Trigonal Rh4PtSi2 from first principles

Rh4PtSi2 was modelled from Rh4NiSi2 (R-3m) by replacing Ni by Pt.

We optimised the atoms and lattice with plane-wave r2SCAN, keeping the symmetry. For comparison we relaxed it with the hybrid HSE06 and PBEsol.

Computing times, on virtual CPUs of a shared AMD EPYC server
Method | k-points | One run
r2SCAN | 11×11×11 | 88 s on 1 CPU
PBEsol | 11×11×11 | 48 s on 1 CPU
r2SCAN (second run) | 11×11×11 | 37 s on 1 CPU
HSE06 | 9×9×9 | 42 s on 8 CPUs
One run is the wall time to compute the 7-atom cell from scratch, at fixed geometry with those k-points, plus any analysis of its bands, orbitals and charges, which differs between methods.

A machine-learned potential finds that this structure, once disturbed, distorts and gains at least 100 meV per atom. HSE06 tends to make a metal's bands too wide and its moments too large, so a GGA is often nearer to measurement. The density of states is a broadened average over interpolated bands, and can be 20% or more from the value at the Fermi level itself.

data_Rh4PtSi2
_symmetry_space_group_name_H-M 'R-3m'
_symmetry_Int_Tables_number 166
_cell_length_a 4.017
_cell_length_b 4.017
_cell_length_c 21.56
_cell_angle_alpha 90
_cell_angle_beta 90
_cell_angle_gamma 120
loop_
_atom_site_label
_atom_site_fract_x
_atom_site_fract_y
_atom_site_fract_z
Si1 0 0 0.2405
Pt1 0 0 0
Rh1 0 0 0.1292
Rh2 0 0 0.3923

Property | Method and value
Formation energy (eV/atom) | r2SCAN gives −0.486, HSE06 gives −0.635, PBEsol gives −0.477
Volume per atom (Å³) | r2SCAN gives 14.34, HSE06 gives 14.10, PBEsol gives 14.09
Bulk modulus (GPa) | r2SCAN gives 210, HSE06 gives 225, PBEsol gives 226
Density of states at E_F (states/eV per atom) | r2SCAN gives 0.58, HSE06 gives 0.38, PBEsol gives 0.60
Shear modulus (GPa) | r2SCAN gives 45, HSE06 gives 45, PBEsol gives 43
Debye temperature from elasticity (K) | r2SCAN gives 281, HSE06 gives 281, PBEsol gives 273

It has no band gap in r2SCAN, and the states at the Fermi level are mainly Rh d and Pt d. It has none in HSE06 either.

At 0 K, PBEsol finds no imaginary vibration at the zone centre, though the machine-learned potential MACE-MPA-0 finds it unstable, with imaginary vibration in a supercell of 28 atoms (down to 55i cm⁻¹).